Relaxed structures: ZrTi3O8

In ZrTi3O8, every Ti atom was replaced by Si, Ge or Hf. Each began in the structure of ZrTi3O8, and the atoms and the lattice relaxed within its symmetry.

ZrTi3O8 (Pmmm), unstable to distortion according to a learned potential, relaxed in PBEsol (Quantum ESPRESSO):
{"group": "Pmmm", "cell": {"a": 3.027, "b": 6.58, "c": 6.602}, "sites": [["O", "2o", 0.5, 0.2925, 0], ["O", "2p", 0.5, 0.1941, 0.5], ["O", "2q", 0, 0, 0.1956], ["O", "2r", 0, 0.5, 0.3143], ["Ti", "1b", 0.5, 0, 0], ["Ti", "1c", 0, 0, 0.5], ["Ti", "1h", 0.5, 0.5, 0.5], ["Zr", "1e", 0, 0.5, 0]]}

ZrSi3O8 (Pmmm), unstable to distortion according to a learned potential, relaxed in PBEsol (Quantum ESPRESSO):
{"group": "Pmmm", "cell": {"a": 2.807, "b": 6.243, "c": 6.298}, "sites": [["O", "2o", 0.5, 0.2746, 0], ["O", "2p", 0.5, 0.1898, 0.5], ["O", "2q", 0, 0, 0.1936], ["O", "2r", 0, 0.5, 0.3251], ["Si", "1b", 0.5, 0, 0], ["Si", "1c", 0, 0, 0.5], ["Si", "1h", 0.5, 0.5, 0.5], ["Zr", "1e", 0, 0.5, 0]]}

ZrGe3O8 (Pmmm), relaxed in PBEsol (Quantum ESPRESSO):
{"group": "Pmmm", "cell": {"a": 2.971, "b": 6.437, "c": 6.499}, "sites": [["Ge", "1b", 0.5, 0, 0], ["Ge", "1c", 0, 0, 0.5], ["Ge", "1h", 0.5, 0.5, 0.5], ["O", "2o", 0.5, 0.2876, 0], ["O", "2p", 0.5, 0.192, 0.5], ["O", "2q", 0, 0, 0.1939], ["O", "2r", 0, 0.5, 0.3181], ["Zr", "1e", 0, 0.5, 0]]}

ZrHf3O8 (Pmmm), relaxed in PBEsol (Quantum ESPRESSO):
{"group": "Pmmm", "cell": {"a": 3.22, "b": 6.83, "c": 6.836}, "sites": [["Hf", "1b", 0.5, 0, 0], ["Hf", "1c", 0, 0, 0.5], ["Hf", "1h", 0.5, 0.5, 0.5], ["O", "2o", 0.5, 0.3044, 0], ["O", "2p", 0.5, 0.1946, 0.5], ["O", "2q", 0, 0, 0.1947], ["O", "2r", 0, 0.5, 0.3064], ["Zr", "1e", 0, 0.5, 0]]}

ZrHf3O8 (Pmmm), held on the lattice of ZrTi3O8, relaxed in PBEsol (Quantum ESPRESSO):
{"group": "Pmmm", "cell": {"a": 3.027, "b": 6.58, "c": 6.602}, "sites": [["Hf", "1b", 0.5, 0, 0], ["Hf", "1c", 0, 0, 0.5], ["Hf", "1h", 0.5, 0.5, 0.5], ["O", "2o", 0.5, 0.3008, 0], ["O", "2p", 0.5, 0.1984, 0.5], ["O", "2q", 0, 0, 0.1986], ["O", "2r", 0, 0.5, 0.3022], ["Zr", "1e", 0, 0.5, 0]]}
